Relaxed structures: Bi6TeO12

In Bi6TeO12, one O atom in 24 (next to 1 Te) was replaced by P or S. All runs used one cell of 38 atoms, in which the atoms and the lattice relaxed.

P substituting for O (next to 1 Te) in Bi6TeO12 (R-3), 1 in 24, spin-polarized, relaxed in HSE06:
38
Lattice="5.2494 -3.0872 6.2341 -5.2288 -3.0402 6.2399 0.0321 -6.4791 -6.3931" pbc="T T T"
O -0.642 -4.598 -2.855
O 1.861 -6.835 -2.672
O -1.202 -7.827 -2.612
O 1.231 -4.957 -0.688
O -1.827 -5.964 -0.582
O 0.664 -8.202 -0.504
Bi -1.418 -7.99 -0.127
Bi 2.179 -6.76 -0.131
Bi -0.729 -4.181 -0.116
Te 0.022 -0.216 0.099
O 3.71 -9.409 1.008
O -4.016 -8.634 1.066
O 0.433 -1.768 1.125
O -0.41 -4.694 1.94
O -0.981 -7.421 1.954
O 1.647 -6.587 1.977
Bi -0.851 -10.511 2.471
Te 0.065 -6.227 3.041
Bi 3.766 -4.844 3.006
Bi 3.063 -9.093 3.056
Bi -3.789 -7.843 3.061
Bi -3.075 -3.453 3.069
Bi 0.72 -2.133 3.282
O -1.539 -5.875 4.05
O 1.154 -5.005 4.082
O 0.564 -7.682 4.195
P -0.34 -10.667 5.063
O 4.123 -4.376 5.167
O -3.661 -3.565 5.19
Bi -2.201 -5.888 6.099
Bi 1.556 -4.5 6.216
Bi 0.803 -8.249 6.282
O -0.574 -4.635 6.562
O -1.227 -7.708 6.688
O 2.083 -6.491 6.697
O 1.17 -4.71 8.747
O 0.631 -7.876 8.819
O -1.989 -5.847 8.772

P substituting for O (next to 1 Te) in Bi6TeO12 (R-3), 1 in 24, spin-polarized, relaxed in PBEsol:
38
Lattice="5.1478 -2.9619 6.3202 -5.0735 -2.9271 6.2757 -0.0065 -6.2359 -6.4627" pbc="T T T"
O -0.738 -4.252 -2.824
O 1.893 -6.562 -2.659
O -1.297 -7.65 -2.583
O 1.28 -4.669 -0.774
O -1.924 -5.737 -0.676
O 0.712 -8.025 -0.564
Bi -1.47 -7.835 -0.261
Bi 2.248 -6.51 -0.246
Bi -0.781 -3.874 -0.168
Te 0.023 -0.2 0.114
O 3.545 -9.018 1.044
O -3.895 -8.223 1.054
O 0.445 -1.787 1.126
O -0.976 -7.178 1.956
O 1.698 -6.325 1.989
O -0.433 -4.395 1.999
Bi -0.935 -9.968 2.437
Bi 3.612 -4.837 2.975
Bi -2.86 -3.369 3.033
Bi -3.642 -7.37 3.116
Te 0.062 -5.982 3.069
Bi 2.837 -8.709 3.191
Bi 0.787 -2.208 3.339
O -1.569 -5.65 4.091
O 1.174 -4.74 4.116
O 0.607 -7.458 4.228
P -0.238 -10.244 4.981
O 4.037 -4.314 5.287
O -3.44 -3.455 5.265
Bi -2.244 -5.636 6.236
Bi 0.874 -8.062 6.421
Bi 1.614 -4.173 6.402
O -0.605 -4.286 6.614
O -1.24 -7.543 6.852
O 2.174 -6.256 6.868
O -2.037 -5.603 8.764
O 1.212 -4.428 8.756
O 0.743 -7.778 8.894

P substituting for O (next to 1 Te) in Bi6TeO12 (R-3), 1 in 24, spin-polarized, relaxed in r2SCAN:
38
Lattice="5.1806 -3.0122 6.2384 -5.1456 -2.9621 6.2339 0.0273 -6.4484 -6.4566" pbc="T T T"
O -0.677 -4.481 -2.931
O 1.888 -6.794 -2.705
O -1.209 -7.75 -2.622
O 1.238 -4.915 -0.779
O -1.859 -5.869 -0.653
O 0.689 -8.18 -0.525
Bi -1.43 -7.932 -0.228
Bi 2.219 -6.712 -0.207
Bi -0.743 -4.061 -0.169
Te 0.02 -0.211 0.105
O 3.62 -9.281 0.949
O -3.93 -8.546 1.026
O 0.404 -1.789 1.127
O -0.979 -7.321 1.913
O 1.667 -6.486 1.942
O -0.413 -4.574 1.914
Bi -0.882 -10.326 2.357
Bi 2.95 -8.934 3.032
Bi -3.702 -7.681 3.035
Te 0.062 -6.129 3.011
Bi 3.677 -4.841 2.955
Bi -2.958 -3.412 3.043
Bi 0.738 -2.151 3.295
O -1.558 -5.776 4.019
O 1.159 -4.899 4.051
O 0.574 -7.584 4.179
P -0.237 -10.498 4.93
O 4.05 -4.307 5.181
O -3.551 -3.512 5.207
Bi -2.232 -5.775 6.101
Bi 0.835 -8.163 6.299
Bi 1.58 -4.349 6.25
O -0.598 -4.497 6.525
O -1.231 -7.62 6.725
O 2.14 -6.384 6.709
O -2.028 -5.713 8.73
O 1.179 -4.582 8.676
O 0.68 -7.789 8.822

P substituting for O (next to 1 Te) in Bi6TeO12 (R-3), 1 in 24, spin-polarized, relaxed in r2SCAN+D3(BJ)-ATM:
38
Lattice="5.1337 -2.9706 6.2154 -5.093 -2.9189 6.207 0.0257 -6.4348 -6.4684" pbc="T T T"
O -0.69 -4.441 -2.954
O 1.892 -6.775 -2.723
O -1.208 -7.706 -2.63
O 1.235 -4.908 -0.813
O -1.861 -5.825 -0.682
O 0.698 -8.153 -0.538
Bi -1.432 -7.9 -0.275
Bi 2.234 -6.691 -0.241
Bi -0.739 -4.019 -0.199
Te 0.016 -0.197 0.105
O 3.567 -9.197 0.906
O -3.887 -8.484 0.994
O 0.385 -1.777 1.127
O -0.975 -7.276 1.889
O 1.669 -6.446 1.912
O -0.41 -4.532 1.883
Bi -0.897 -10.232 2.292
Bi 3.632 -4.826 2.923
Bi 2.888 -8.853 2.999
Bi -3.652 -7.603 3.005
Te 0.062 -6.084 2.982
Bi -2.898 -3.386 3.021
Bi 0.741 -2.144 3.287
O -1.558 -5.728 3.986
O 1.156 -4.854 4.016
O 0.579 -7.527 4.158
P -0.172 -10.402 4.834
O 4.006 -4.251 5.16
O -3.492 -3.469 5.194
Bi -2.236 -5.716 6.074
Bi 1.573 -4.281 6.232
Bi 0.852 -8.113 6.281
O -0.613 -4.422 6.47
O -1.218 -7.556 6.709
O 2.139 -6.33 6.679
O 1.17 -4.523 8.613
O -2.03 -5.638 8.675
O 0.702 -7.734 8.8

S substituting for O (next to 1 Te) in Bi6TeO12 (R-3), 1 in 24, relaxed in HSE06:
38
Lattice="5.2621 -3.1087 6.2417 -5.2345 -3.0391 6.2521 0.0479 -6.4131 -6.3645" pbc="T T T"
O -0.627 -4.538 -2.83
O -1.183 -7.791 -2.608
O 1.879 -6.762 -2.628
O 1.245 -4.87 -0.66
O -1.812 -5.924 -0.595
O 0.657 -8.157 -0.497
Bi -1.426 -7.954 -0.119
Bi 2.191 -6.714 -0.11
Bi -0.719 -4.139 -0.095
Te 0.054 -0.228 0.111
O 3.78 -9.378 1.039
O -4.002 -8.573 1.099
O 0.464 -1.785 1.135
O -1.023 -7.393 1.975
O 1.604 -6.547 2.01
O -0.461 -4.672 1.972
Bi -0.75 -10.444 2.543
Bi 3.807 -4.835 3.005
Bi 3.11 -9.067 3.09
Bi -3.77 -7.769 3.112
Te 0.037 -6.208 3.067
Bi -3.061 -3.466 3.083
Bi 0.738 -2.135 3.308
O -1.564 -5.859 4.095
O 1.104 -4.988 4.127
O 0.52 -7.687 4.203
S -0.288 -10.712 5.085
O 4.175 -4.368 5.176
O -3.647 -3.6 5.219
Bi -2.205 -5.853 6.157
Bi 1.55 -4.499 6.239
Bi 0.811 -8.257 6.27
O -0.594 -4.536 6.62
O -1.192 -7.665 6.738
O 2.044 -6.513 6.685
O 1.211 -4.749 8.708
O 0.661 -7.917 8.845
O -1.922 -5.827 8.819

S substituting for O (next to 1 Te) in Bi6TeO12 (R-3), 1 in 24, relaxed in PBEsol:
38
Lattice="5.1432 -2.9903 6.3283 -5.0747 -2.9469 6.2925 0.003 -6.205 -6.4382" pbc="T T T"
O -0.726 -4.231 -2.805
O -1.287 -7.642 -2.585
O 1.926 -6.531 -2.619
O 1.281 -4.608 -0.758
O -1.904 -5.728 -0.685
O 0.691 -8.017 -0.577
Bi -1.474 -7.839 -0.248
Bi 2.252 -6.494 -0.215
Bi -0.775 -3.874 -0.162
Te 0.053 -0.233 0.127
O 3.581 -9.014 1.052
O -3.877 -8.268 1.096
O 0.444 -1.83 1.133
O -1.002 -7.218 1.988
O 1.651 -6.308 2.029
O -0.517 -4.434 2.013
Bi -0.855 -9.958 2.521
Bi 3.625 -4.832 2.976
Bi -2.851 -3.381 3.027
Te 0.037 -5.999 3.098
Bi 2.855 -8.718 3.226
Bi -3.623 -7.367 3.166
Bi 0.804 -2.206 3.377
O -1.598 -5.679 4.132
O 1.104 -4.73 4.152
O 0.59 -7.473 4.261
S -0.16 -10.343 5.036
O 4.045 -4.295 5.286
O -3.441 -3.556 5.295
Bi -2.257 -5.629 6.284
Bi 0.871 -8.082 6.436
Bi 1.599 -4.181 6.412
O -0.646 -4.202 6.688
O -1.215 -7.544 6.894
O 2.115 -6.293 6.868
O 1.243 -4.461 8.722
O -1.98 -5.616 8.842
O 0.743 -7.819 8.897

S substituting for O (next to 1 Te) in Bi6TeO12 (R-3), 1 in 24, relaxed in r2SCAN:
38
Lattice="5.1814 -3.0305 6.2396 -5.1364 -2.9571 6.2377 0.0418 -6.4167 -6.44" pbc="T T T"
O -0.665 -4.45 -2.924
O 1.919 -6.755 -2.675
O -1.19 -7.733 -2.631
O 1.251 -4.858 -0.77
O -1.837 -5.847 -0.676
O 0.684 -8.156 -0.532
Bi -1.434 -7.918 -0.233
Bi 2.233 -6.693 -0.194
Bi -0.729 -4.045 -0.166
Te 0.05 -0.228 0.116
O 3.669 -9.262 0.948
O -3.899 -8.534 1.043
O 0.413 -1.81 1.141
O -1.018 -7.317 1.926
O -0.469 -4.578 1.926
O 1.627 -6.464 1.963
Bi -0.785 -10.292 2.41
Bi 3.703 -4.837 2.944
Bi 2.98 -8.926 3.046
Te 0.039 -6.128 3.025
Bi -2.933 -3.424 3.047
Bi -3.667 -7.638 3.067
Bi 0.76 -2.146 3.323
O -1.582 -5.77 4.048
O 1.107 -4.894 4.077
O 0.534 -7.598 4.184
S -0.134 -10.555 4.94
O 4.079 -4.28 5.176
O -3.528 -3.577 5.229
Bi -2.235 -5.738 6.138
Bi 0.846 -8.169 6.287
Bi 1.572 -4.349 6.255
O -0.631 -4.387 6.565
O 2.101 -6.41 6.682
O -1.187 -7.575 6.765
O 1.211 -4.622 8.614
O 0.708 -7.825 8.827
O -1.96 -5.69 8.783

S substituting for O (next to 1 Te) in Bi6TeO12 (R-3), 1 in 24, relaxed in r2SCAN+D3(BJ)-ATM:
38
Lattice="5.1352 -2.9931 6.2129 -5.0896 -2.9157 6.2127 0.0449 -6.4092 -6.4504" pbc="T T T"
O -0.675 -4.413 -2.951
O 1.93 -6.742 -2.692
O -1.181 -7.69 -2.642
O 1.245 -4.854 -0.804
O -1.838 -5.808 -0.706
O 0.693 -8.136 -0.543
Bi -1.432 -7.89 -0.28
Bi 2.247 -6.676 -0.226
Bi -0.726 -4.009 -0.195
Te 0.047 -0.217 0.116
O 3.622 -9.187 0.899
O -3.852 -8.485 1.013
O 0.391 -1.801 1.142
O -1.015 -7.277 1.899
O 1.63 -6.435 1.936
O -0.463 -4.544 1.895
Bi -0.793 -10.212 2.347
Bi 3.657 -4.827 2.913
Bi 2.921 -8.854 3.007
Bi -3.619 -7.569 3.037
Te 0.041 -6.091 2.995
Bi -2.881 -3.396 3.024
Bi 0.764 -2.137 3.313
O -1.58 -5.73 4.016
O 1.109 -4.858 4.04
O 0.537 -7.554 4.161
S -0.083 -10.469 4.86
O 4.034 -4.226 5.151
O -3.479 -3.542 5.216
Bi -2.239 -5.684 6.11
Bi 1.567 -4.286 6.229
Bi 0.857 -8.124 6.269
O -0.644 -4.324 6.512
O -1.179 -7.522 6.742
O 2.101 -6.359 6.655
O 1.201 -4.565 8.556
O -1.965 -5.621 8.729
O 0.723 -7.77 8.797
